Relaxed structures: GeSi5

A uniaxial stress strained GeSi5 along [010]. Positive strain is tensile. Indices refer to the conventional cell of the ordered crystal (C2/m). On the hexagonal axes of the simpler crystal in which Si and Ge aren't told apart, [010] is of the type <11-20>. The atoms and the rest of the lattice relaxed, so that the only stress is the imposed one.

GeSi5 (C2/m), -1.5% uniaxial strain along [010], relaxed in LDA (GPAW):
{"group": "C2/m", "cell": {"a": 14.329, "b": 3.775, "c": 9.195, "beta": 105.95}, "sites": [["Ge", "4i", 0.1324, 0, 0.7022], ["Si", "4i", 0.0319, 0.5, 0.6305], ["Si", "4i", 0.0762, 0, 0.0901], ["Si", "4i", 0.0905, 0.5, 0.2442], ["Si", "4i", 0.2012, 0, 0.9682], ["Si", "4i", 0.2421, 0.5, 0.4236]]}

GeSi5 (C2/m), -3% uniaxial strain along [010], relaxed in LDA (GPAW):
{"group": "C2/m", "cell": {"a": 14.365, "b": 3.718, "c": 9.223, "beta": 105.84}, "sites": [["Ge", "4i", 0.133, 0, 0.7027], ["Si", "4i", 0.0314, 0.5, 0.6301], ["Si", "4i", 0.0761, 0, 0.0894], ["Si", "4i", 0.0907, 0.5, 0.245], ["Si", "4i", 0.2007, 0, 0.9678], ["Si", "4i", 0.2419, 0.5, 0.4228]]}

GeSi5 (C2/m), -4.5% uniaxial strain along [010], relaxed in LDA (GPAW):
{"group": "C2/m", "cell": {"a": 14.397, "b": 3.66, "c": 9.254, "beta": 105.68}, "sites": [["Ge", "4i", 0.1337, 0, 0.7034], ["Si", "4i", 0.0308, 0.5, 0.6294], ["Si", "4i", 0.0759, 0, 0.0885], ["Si", "4i", 0.0909, 0.5, 0.246], ["Si", "4i", 0.2001, 0, 0.9673], ["Si", "4i", 0.2418, 0.5, 0.4219]]}

GeSi5 (C2/m), -4.5% uniaxial strain along [010], other dimensions held, relaxed in LDA (GPAW):
{"group": "C2/m", "cell": {"a": 14.294, "b": 3.66, "c": 9.168, "beta": 106.05}, "sites": [["Ge", "4i", 0.1335, 0, 0.703], ["Si", "4i", 0.031, 0.5, 0.6299], ["Si", "4i", 0.0761, 0, 0.0888], ["Si", "4i", 0.0906, 0.5, 0.2455], ["Si", "4i", 0.2003, 0, 0.9678], ["Si", "4i", 0.242, 0.5, 0.4222]]}
